Relaxed structures: Ni2SiGe

A uniaxial stress strained Ni2SiGe along [010]. Positive strain is tensile. Indices refer to the conventional cell of the ordered crystal (Pmc21). The atoms and the rest of the lattice relaxed, so that the only stress is the imposed one.

Ni2SiGe (Pmc21), -0.75% uniaxial strain along [010], relaxed in PBE (Quantum ESPRESSO):
{"group": "Pmc2_1", "cell": {"a": 3.464, "b": 5.685, "c": 5.25}, "sites": [["Ge", "2a", 0, 0.3379, 0.182], ["Ni", "2a", 0, 0.0582, 0.5096], ["Ni", "2b", 0.5, 0.4348, 0.4952], ["Si", "2b", 0.5, 0.1596, 0.8132]]}

Ni2SiGe (Pmc21), -1.5% uniaxial strain along [010], relaxed in PBE (Quantum ESPRESSO):
{"group": "Pmc2_1", "cell": {"a": 3.476, "b": 5.642, "c": 5.259}, "sites": [["Ge", "2a", 0, 0.3394, 0.1817], ["Ni", "2a", 0, 0.0588, 0.5099], ["Ni", "2b", 0.5, 0.434, 0.4947], ["Si", "2b", 0.5, 0.1584, 0.8137]]}

Ni2SiGe (Pmc21), -2.25% uniaxial strain along [010], relaxed in PBE (Quantum ESPRESSO):
{"group": "Pmc2_1", "cell": {"a": 3.486, "b": 5.599, "c": 5.268}, "sites": [["Ge", "2a", 0, 0.3407, 0.1814], ["Ni", "2a", 0, 0.0594, 0.5101], ["Ni", "2b", 0.5, 0.4333, 0.4943], ["Si", "2b", 0.5, 0.1573, 0.8142]]}

Ni2SiGe (Pmc21), -2.25% uniaxial strain along [010], other dimensions held, relaxed in PBE (Quantum ESPRESSO):
{"group": "Pmc2_1", "cell": {"a": 3.451, "b": 5.599, "c": 5.251}, "sites": [["Ge", "2a", 0, 0.3395, 0.1809], ["Ni", "2a", 0, 0.0599, 0.5105], ["Ni", "2b", 0.5, 0.433, 0.494], ["Si", "2b", 0.5, 0.1585, 0.8147]]}
